Relaxed structures: ZrTiSi

In ZrTiSi, every Ti atom was replaced by Mo or Hf. Each began in the structure of ZrTiSi, and the atoms and the lattice relaxed within its symmetry.

ZrTiSi (I4/mmm), relaxed in PBEsol (VASP):
{"group": "I4/mmm", "cell": {"a": 3.734, "c": 14.687}, "sites": [["Si", "4e", 0, 0, 0.3695], ["Ti", "4c", 0, 0.5, 0], ["Zr", "4e", 0, 0, 0.1792]]}

ZrTiSi (I4/mmm), relaxed in SCAN (VASP):
{"group": "I4/mmm", "cell": {"a": 3.775, "c": 14.739}, "sites": [["Si", "4e", 0, 0, 0.3699], ["Ti", "4c", 0, 0.5, 0], ["Zr", "4e", 0, 0, 0.1784]]}

ZrTiSi (I4/mmm), relaxed in TM (VASP):
{"group": "I4/mmm", "cell": {"a": 3.759, "c": 14.703}, "sites": [["Si", "4e", 0, 0, 0.3699], ["Ti", "4c", 0, 0.5, 0], ["Zr", "4e", 0, 0, 0.1789]]}

ZrTiSi (I4/mmm), relaxed in WC (SIESTA):
{"group": "I4/mmm", "cell": {"a": 3.743, "c": 14.718}, "sites": [["Si", "4e", 0, 0, 0.3689], ["Ti", "4c", 0, 0.5, 0], ["Zr", "4e", 0, 0, 0.179]]}

ZrMoSi (I4/mmm), relaxed in TM (VASP):
{"group": "I4/mmm", "cell": {"a": 3.773, "c": 14.314}, "sites": [["Mo", "4c", 0, 0.5, 0], ["Si", "4e", 0, 0, 0.3693], ["Zr", "4e", 0, 0, 0.1744]]}

ZrMoSi (I4/mmm), relaxed in WC (SIESTA):
{"group": "I4/mmm", "cell": {"a": 3.766, "c": 14.315}, "sites": [["Mo", "4c", 0, 0.5, 0], ["Si", "4e", 0, 0, 0.3682], ["Zr", "4e", 0, 0, 0.1743]]}

ZrHfSi (I4/mmm), relaxed in PBEsol (VASP):
{"group": "I4/mmm", "cell": {"a": 3.866, "c": 15.03}, "sites": [["Hf", "4c", 0, 0.5, 0], ["Si", "4e", 0, 0, 0.3634], ["Zr", "4e", 0, 0, 0.1797]]}

ZrHfSi (I4/mmm), relaxed in SCAN (VASP):
{"group": "I4/mmm", "cell": {"a": 3.874, "c": 15.124}, "sites": [["Hf", "4c", 0, 0.5, 0], ["Si", "4e", 0, 0, 0.3638], ["Zr", "4e", 0, 0, 0.1797]]}

ZrHfSi (I4/mmm), relaxed in TM (VASP):
{"group": "I4/mmm", "cell": {"a": 3.882, "c": 15.033}, "sites": [["Hf", "4c", 0, 0.5, 0], ["Si", "4e", 0, 0, 0.3643], ["Zr", "4e", 0, 0, 0.1796]]}

ZrHfSi (I4/mmm), relaxed in WC (SIESTA):
{"group": "I4/mmm", "cell": {"a": 3.873, "c": 15.06}, "sites": [["Hf", "4c", 0, 0.5, 0], ["Si", "4e", 0, 0, 0.3633], ["Zr", "4e", 0, 0, 0.1799]]}

ZrHfSi (I4/mmm), held on the lattice of ZrTiSi, relaxed in r2SCAN (VASP):
{"group": "I4/mmm", "cell": {"a": 3.779, "c": 14.762}, "sites": [["Hf", "4c", 0, 0.5, 0], ["Si", "4e", 0, 0, 0.3632], ["Zr", "4e", 0, 0, 0.18]]}

ZrHfSi (I4/mmm), held on the lattice of ZrTiSi, relaxed in PBEsol (VASP):
{"group": "I4/mmm", "cell": {"a": 3.734, "c": 14.687}, "sites": [["Hf", "4c", 0, 0.5, 0], ["Si", "4e", 0, 0, 0.3627], ["Zr", "4e", 0, 0, 0.1804]]}

ZrHfSi (I4/mmm), held on the lattice of ZrTiSi, relaxed in TM (VASP):
{"group": "I4/mmm", "cell": {"a": 3.758, "c": 14.703}, "sites": [["Hf", "4c", 0, 0.5, 0], ["Si", "4e", 0, 0, 0.3634], ["Zr", "4e", 0, 0, 0.1802]]}

ZrHfSi (I4/mmm), held on the lattice of ZrTiSi, relaxed in WC (SIESTA):
{"group": "I4/mmm", "cell": {"a": 3.743, "c": 14.716}, "sites": [["Hf", "4c", 0, 0.5, 0], ["Si", "4e", 0, 0, 0.3626], ["Zr", "4e", 0, 0, 0.1805]]}
